Relaxed structures: InGaP2

In InGaP2, every P atom was replaced by As or Sb. Each began in the structure of InGaP2, and the atoms and the lattice relaxed within its symmetry.

InGaAs2 (R-3m), relaxed in PBE (VASP):
{"group": "R-3m", "cell": {"a": 3.945, "c": 19.29}, "sites": [["As", "6c", 0, 0, 0.2424], ["Ga", "3b", 0, 0, 0.5], ["In", "3a", 0, 0, 0]]}

InGaAs2 (R-3m), held on the lattice of InGaP2, relaxed in PBE (VASP):
{"group": "R-3m", "cell": {"a": 3.783, "c": 18.553}, "sites": [["As", "6c", 0, 0, 0.2424], ["Ga", "3b", 0, 0, 0.5], ["In", "3a", 0, 0, 0]]}
